Relaxed structures: NbSiC2

Biaxial strain was applied to NbSiC2 in the (0001) plane. Positive strain is tensile. Indices refer to the conventional cell of the ordered crystal (P3m1). The atoms and the rest of the lattice relaxed, so that the only stress is the imposed one.

NbSiC2 (P3m1), relaxed in r2SCAN (VASP):
{"group": "P3m1", "cell": {"a": 3.224, "c": 10.928}, "sites": [["C", "1a", 0, 0, 0.7756], ["C", "1b", "1/3", "2/3", 0.0003], ["C", "1b", "1/3", "2/3", 0.5045], ["C", "1c", "2/3", "1/3", 0.2273], ["Nb", "1b", "1/3", "2/3", 0.6937], ["Nb", "1c", "2/3", "1/3", 0.4267], ["Si", "1a", 0, 0, 0.9468], ["Si", "1b", "1/3", "2/3", 0.1771]]}

NbSiC2 (P3m1), -1% biaxial strain in the (0001) plane, relaxed in r2SCAN (VASP):
{"group": "P3m1", "cell": {"a": 3.191, "c": 10.999}, "sites": [["C", "1a", 0, 0, 0.777], ["C", "1b", "1/3", "2/3", 0.0008], ["C", "1b", "1/3", "2/3", 0.5057], ["C", "1c", "2/3", "1/3", 0.2268], ["Nb", "1b", "1/3", "2/3", 0.6933], ["Nb", "1c", "2/3", "1/3", 0.4249], ["Si", "1a", 0, 0, 0.9472], ["Si", "1b", "1/3", "2/3", 0.1763]]}

NbSiC2 (P3m1), -1% biaxial strain in the (0001) plane, relaxed in PBEsol (Quantum ESPRESSO):
{"group": "P3m1", "cell": {"a": 3.175, "c": 10.976}, "sites": [["C", "1a", 0, 0, 0.7768], ["C", "1b", "1/3", "2/3", 0.001], ["C", "1b", "1/3", "2/3", 0.5058], ["C", "1c", "2/3", "1/3", 0.2273], ["Nb", "1b", "1/3", "2/3", 0.6925], ["Nb", "1c", "2/3", "1/3", 0.4238], ["Si", "1a", 0, 0, 0.9476], ["Si", "1b", "1/3", "2/3", 0.1771]]}

NbSiC2 (P3m1), +1% biaxial strain in the (0001) plane, relaxed in r2SCAN (VASP):
{"group": "P3m1", "cell": {"a": 3.256, "c": 10.857}, "sites": [["C", "1a", 0, 0, 0.7742], ["C", "1b", "1/3", "2/3", 0.5035], ["C", "1b", "1/3", "2/3", 0.9998], ["C", "1c", "2/3", "1/3", 0.2277], ["Nb", "1b", "1/3", "2/3", 0.6941], ["Nb", "1c", "2/3", "1/3", 0.4285], ["Si", "1a", 0, 0, 0.9464], ["Si", "1b", "1/3", "2/3", 0.1778]]}

NbSiC2 (P3m1), +1% biaxial strain in the (0001) plane, relaxed in PBEsol (Quantum ESPRESSO):
{"group": "P3m1", "cell": {"a": 3.239, "c": 10.817}, "sites": [["C", "1a", 0, 0, 0.7738], ["C", "1b", "1/3", "2/3", 0.5032], ["C", "1b", "1/3", "2/3", 0.9999], ["C", "1c", "2/3", "1/3", 0.2282], ["Nb", "1b", "1/3", "2/3", 0.6935], ["Nb", "1c", "2/3", "1/3", 0.4278], ["Si", "1a", 0, 0, 0.9469], ["Si", "1b", "1/3", "2/3", 0.1788]]}

NbSiC2 (P3m1), +2% biaxial strain in the (0001) plane, relaxed in r2SCAN (VASP):
{"group": "P3m1", "cell": {"a": 3.288, "c": 10.785}, "sites": [["C", "1a", 0, 0, 0.7728], ["C", "1b", "1/3", "2/3", 0.5025], ["C", "1b", "1/3", "2/3", 0.9994], ["C", "1c", "2/3", "1/3", 0.2282], ["Nb", "1b", "1/3", "2/3", 0.6946], ["Nb", "1c", "2/3", "1/3", 0.4302], ["Si", "1a", 0, 0, 0.9459], ["Si", "1b", "1/3", "2/3", 0.1784]]}

NbSiC2 (P3m1), +2% biaxial strain in the (0001) plane, relaxed in PBEsol (Quantum ESPRESSO):
{"group": "P3m1", "cell": {"a": 3.271, "c": 10.738}, "sites": [["C", "1a", 0, 0, 0.7722], ["C", "1b", "1/3", "2/3", 0.5023], ["C", "1b", "1/3", "2/3", 0.9993], ["C", "1c", "2/3", "1/3", 0.2285], ["Nb", "1b", "1/3", "2/3", 0.6941], ["Nb", "1c", "2/3", "1/3", 0.4297], ["Si", "1a", 0, 0, 0.9464], ["Si", "1b", "1/3", "2/3", 0.1795]]}

NbSiC2 (P3m1), +2% biaxial strain in the (0001) plane, other dimensions held, relaxed in r2SCAN (VASP):
{"group": "P3m1", "cell": {"a": 3.288, "c": 10.929}, "sites": [["C", "1a", 0, 0, 0.7733], ["C", "1b", "1/3", "2/3", 0.5031], ["C", "1b", "1/3", "2/3", 0.9997], ["C", "1c", "2/3", "1/3", 0.2286], ["Nb", "1b", "1/3", "2/3", 0.6941], ["Nb", "1c", "2/3", "1/3", 0.4296], ["Si", "1a", 0, 0, 0.9457], ["Si", "1b", "1/3", "2/3", 0.1778]]}

NbSiC2 (P3m1), +2% biaxial strain in the (0001) plane, other dimensions held, relaxed in PBEsol (Quantum ESPRESSO):
{"group": "P3m1", "cell": {"a": 3.271, "c": 10.897}, "sites": [["C", "1a", 0, 0, 0.7729], ["C", "1b", "1/3", "2/3", 0.5029], ["C", "1b", "1/3", "2/3", 0.9998], ["C", "1c", "2/3", "1/3", 0.2291], ["Nb", "1b", "1/3", "2/3", 0.6934], ["Nb", "1c", "2/3", "1/3", 0.429], ["Si", "1a", 0, 0, 0.9462], ["Si", "1b", "1/3", "2/3", 0.1788]]}
